Relaxed structures: AsSeCl

One point defect at a time was put into a sheet of AsSeCl: Cl vacancy; As vacancy; As-on-Se antisite. The perfect cell has 36 atoms. Its lattice was held, and the atoms relaxed.

A sheet of AsSeCl, relaxed in PBEsol (VASP):
36
Lattice="-11.0693 -6.3909 0 11.0693 -6.3909 0 0 0 16.1623" pbc="T T F"
Cl 0 -10.651 6.561
Cl -5.535 -7.456 6.561
Cl -1.845 -7.456 6.561
Cl 1.845 -7.456 6.561
Cl 5.535 -7.456 6.561
Cl -7.38 -4.261 6.561
Cl -3.69 -4.261 6.561
Cl 0 -4.261 6.561
Cl 3.69 -4.261 6.561
Cl 7.38 -4.261 6.561
Cl -1.845 -1.065 6.561
Cl 1.845 -1.065 6.561
As -1.845 -9.586 8.163
As 1.845 -9.586 8.163
As -7.38 -6.391 8.163
As -3.69 -6.391 8.163
As 0 -6.391 8.163
As 3.69 -6.391 8.163
As 7.38 -6.391 8.163
As -5.535 -3.195 8.163
As -1.845 -3.195 8.163
As 1.845 -3.195 8.163
As 5.535 -3.195 8.163
As 0 0 8.163
Se -3.69 -8.521 9.629
Se 0 -8.521 9.629
Se 3.69 -8.521 9.629
Se -9.224 -5.326 9.629
Se -5.535 -5.326 9.629
Se -1.845 -5.326 9.629
Se 1.845 -5.326 9.629
Se 5.535 -5.326 9.629
Se 9.224 -5.326 9.629
Se -3.69 -2.13 9.629
Se 0 -2.13 9.629
Se 3.69 -2.13 9.629

A neutral Cl vacancy in a sheet of AsSeCl, 36-atom cell, spin-polarized, relaxed in PBEsol (VASP):
35
Lattice="-11.0693 -6.3909 0 11.0693 -6.3909 0 0 0 16.1623" pbc="T T F"
Cl -5.617 -7.408 6.542
Cl 5.617 -7.408 6.542
Cl 0 -4.356 6.542
Cl -3.69 -4.261 6.527
Cl 3.69 -4.261 6.527
Cl -3.62 -10.662 6.589
Cl 3.62 -10.662 6.589
Cl -1.801 -7.511 6.589
Cl 1.801 -7.511 6.589
Cl -9.25 -7.39 6.589
Cl 9.25 -7.39 6.589
As -7.375 -6.394 8.132
As -3.661 -6.395 8.124
As 0 -6.386 8.132
As 3.661 -6.395 8.124
As 7.375 -6.394 8.132
As -5.552 -3.219 8.124
As -1.856 -3.168 8.124
As 1.856 -3.168 8.124
As 5.552 -3.219 8.124
As 0 -12.613 8.283
As -1.699 -9.671 8.283
As 1.699 -9.671 8.283
Se -3.668 -8.534 9.566
Se 3.668 -8.534 9.566
Se -5.512 -5.325 9.591
Se -1.857 -5.306 9.591
Se 1.857 -5.306 9.591
Se 5.512 -5.325 9.591
Se -3.701 -2.15 9.591
Se 3.701 -2.15 9.591
Se 0 -2.105 9.566
Se 0 -8.503 9.751
Se -9.209 -5.335 9.751
Se 9.209 -5.335 9.751

A neutral As vacancy in a sheet of AsSeCl, 36-atom cell, relaxed in PBEsol (VASP):
35
Lattice="-11.0693 -6.3909 0 11.0693 -6.3909 0 0 0 16.1623" pbc="T T F"
Cl -5.537 -7.693 6.481
Cl -1.656 -7.323 6.481
Cl -3.916 -4.148 6.481
Cl 0.328 -10.59 6.631
Cl 3.697 -10.475 6.562
Cl 5.478 -7.534 6.607
Cl 1.783 -7.376 6.607
Cl 8.989 -7.187 6.631
Cl 0.127 -4.362 6.562
Cl 3.768 -4.254 6.607
Cl 7.206 -4.326 6.562
Cl 1.712 -1.387 6.631
As 5.536 -9.516 8.088
As -3.703 -6.388 8.071
As 0.038 -6.434 8.088
As 5.456 -3.214 8.088
As -1.86 -9.661 8.194
As 1.781 -9.712 8.212
As 7.503 -6.368 8.212
As -7.459 -6.348 8.194
As -1.791 -3.155 8.194
As 1.746 -3.084 8.212
As 3.676 -6.388 8.464
Se -3.656 -8.459 9.531
Se -5.52 -5.393 9.531
Se -1.933 -5.312 9.531
Se -1.91 -11.627 9.641
Se -0.081 -8.614 9.612
Se -7.442 -8.412 9.612
Se -9.137 -5.321 9.641
Se -0.062 -2.216 9.641
Se -3.586 -2.138 9.612
Se 3.765 -8.494 9.73
Se 1.808 -5.411 9.73
Se 5.457 -5.258 9.73

A neutral As-on-Se antisite in a sheet of AsSeCl, 36-atom cell, spin-polarized, relaxed in PBEsol (VASP):
36
Lattice="-11.0693 -6.3909 0 11.0693 -6.3909 0 0 0 16.1623" pbc="T T F"
Cl -3.67 -10.64 6.54
Cl -5.465 -7.496 6.544
Cl -1.845 -7.479 6.54
Cl 5.535 -7.479 6.54
Cl 1.845 -7.376 6.544
Cl -3.709 -4.249 6.54
Cl 0.019 -4.249 6.54
Cl 3.67 -4.249 6.54
Cl -1.915 -1.105 6.544
Cl -0.027 -10.636 6.572
Cl -7.353 -4.245 6.572
Cl 1.845 -1.096 6.572
As -5.518 -9.568 8.138
As -1.819 -9.602 8.118
As -3.697 -6.415 8.138
As 0.024 -6.385 8.138
As 3.666 -6.385 8.138
As 7.387 -6.415 8.138
As -5.561 -3.211 8.118
As -1.862 -3.177 8.138
As 1.845 -3.165 8.118
As 1.845 -9.65 8.301
As -11.014 -6.359 8.301
As -7.435 -6.359 8.301
Se -3.689 -8.521 9.607
Se -0.006 -8.512 9.628
Se 3.696 -8.512 9.628
Se -5.524 -5.325 9.628
Se -1.845 -5.326 9.612
Se 1.845 -5.325 9.607
Se 5.535 -5.326 9.612
Se 9.214 -5.325 9.628
Se -3.69 -2.13 9.607
Se -0.005 -2.14 9.628
Se 3.695 -2.14 9.628
As -9.224 -5.326 9.751
